Relaxed structures: GaAlO3

Biaxial strain was applied to GaAlO3 in the (11-20) plane. Positive strain is tensile. The atoms and the rest of the lattice relaxed, so that the only stress is the imposed one.

GaAlO3 (R32), relaxed in PBEsol (VASP):
{"group": "R32", "cell": {"a": 4.888, "c": 26.531}, "sites": [["Al", "6c", 0, 0, 0.0495], ["Al", "6c", 0, 0, 0.3016], ["Ga", "6c", 0, 0, 0.1978], ["Ga", "6c", 0, 0, 0.4453], ["O", "9d", 0, 0.306, 0], ["O", "9e", 0, 0.3015, 0.5], ["O", "18f", 0.0106, 0.701, 0.7474]]}

GaAlO3 (R32), -1.2% biaxial strain in the (11-20) plane, relaxed in PBEsol (VASP):
{"group": "C2", "cell": {"a": 8.365, "b": 4.93, "c": 9.172, "beta": 107.7}, "sites": [["Al", "4c", 0.0504, 0.8668, 0.6491], ["Al", "4c", 0.1974, 0.3657, 0.5947], ["Ga", "4c", 0.0558, 0.367, 0.1647], ["Ga", "4c", 0.1966, 0.865, 0.0925], ["O", "2a", 0, 0.066, 0], ["O", "2b", 0, 0.5602, 0.5], ["O", "4c", 0.0974, 0.7224, 0.2571], ["O", "4c", 0.0975, 0.2061, 0.742], ["O", "4c", 0.1511, 0.5169, 0.0004], ["O", "4c", 0.1535, 0.0183, 0.5005], ["O", "4c", 0.242, 0.6696, 0.7425]]}

GaAlO3 (R32), -2.4% biaxial strain in the (11-20) plane, relaxed in PBEsol (VASP):
{"group": "C2", "cell": {"a": 8.263, "b": 4.972, "c": 9.06, "beta": 107.7}, "sites": [["Al", "4c", 0.0514, 0.8675, 0.6496], ["Al", "4c", 0.1966, 0.3651, 0.5944], ["Ga", "4c", 0.057, 0.368, 0.1653], ["Ga", "4c", 0.1954, 0.8641, 0.0916], ["O", "2a", 0, 0.0677, 0], ["O", "2b", 0, 0.5604, 0.5], ["O", "4c", 0.097, 0.2061, 0.7417], ["O", "4c", 0.097, 0.7228, 0.2564], ["O", "4c", 0.1514, 0.5172, 0.0008], ["O", "4c", 0.1541, 0.0175, 0.5009], ["O", "4c", 0.2419, 0.6687, 0.7428]]}

GaAlO3 (R32), -3.6% biaxial strain in the (11-20) plane, relaxed in PBEsol (VASP):
{"group": "C2", "cell": {"a": 8.162, "b": 5.015, "c": 8.949, "beta": 107.7}, "sites": [["Al", "4c", 0.0523, 0.8681, 0.6503], ["Al", "4c", 0.1957, 0.3646, 0.594], ["Ga", "4c", 0.0581, 0.3691, 0.1661], ["Ga", "4c", 0.1941, 0.8632, 0.0906], ["O", "2a", 0, 0.0696, 0], ["O", "2b", 0, 0.5605, 0.5], ["O", "4c", 0.0964, 0.2059, 0.7414], ["O", "4c", 0.0965, 0.7231, 0.2557], ["O", "4c", 0.1518, 0.5176, 0.0012], ["O", "4c", 0.1547, 0.0168, 0.5015], ["O", "4c", 0.2417, 0.6677, 0.7431]]}

GaAlO3 (R32), -3.6% biaxial strain in the (11-20) plane, other dimensions held, relaxed in PBEsol (VASP):
{"group": "C2", "cell": {"a": 8.162, "b": 4.888, "c": 8.949, "beta": 107.7}, "sites": [["Al", "4c", 0.0511, 0.8672, 0.6493], ["Al", "4c", 0.1967, 0.3649, 0.5945], ["Ga", "4c", 0.0568, 0.368, 0.1655], ["Ga", "4c", 0.1956, 0.8645, 0.0917], ["O", "2a", 0, 0.0687, 0], ["O", "2b", 0, 0.5604, 0.5], ["O", "4c", 0.0967, 0.7226, 0.2565], ["O", "4c", 0.0971, 0.2049, 0.7418], ["O", "4c", 0.1513, 0.5177, 0.0007], ["O", "4c", 0.1545, 0.0185, 0.5009], ["O", "4c", 0.2416, 0.6682, 0.7428]]}
